Hexagonal CaMg9Co2 from first principles

The starting structure is that of CaCo2Al9 (P6/mmm), with Al replaced by Mg.

Structure relaxed by PBEsol in the program VASP.

Computing times, on virtual CPUs of a shared server
Method | k-points | One run
PBEsol (VASP) | 4×4×8 | 2.6 min on 1 CPU
r2SCAN (VASP) | 4×4×8 | 6 min on 2 CPUs
One run is the wall time to compute the 12-atom cell from scratch, at fixed geometry with those k-points, plus any analysis of its bands, orbitals and charges, which differs between methods.

The density of states is a broadened average over interpolated bands, and can be 20% or more from the value at the Fermi level itself. The properties listed below are for a state with no moment on Co.

Hexagonal, P6/mmm (No. 191), with a = 8.785 Å, c = 3.955 Å
Mg 3f (0, 1/2, 0), 6m (0.2140, 0.4280, 1/2)
Ca 1a (0, 0, 0)
Co 2c (1/3, 2/3, 0)

Property | PBEsol
Formation energy (eV/atom) | 0.098
Volume per atom (Å³) | 22.02
Density of states within 0.4 eV of E_F (states/eV per atom) | 0.71

It has no band gap in PBEsol. The machine-learned potential MACE-MPA-0 has no result, as it relaxes the crystal to another structure.

In PBEsol it is unstable against its elements.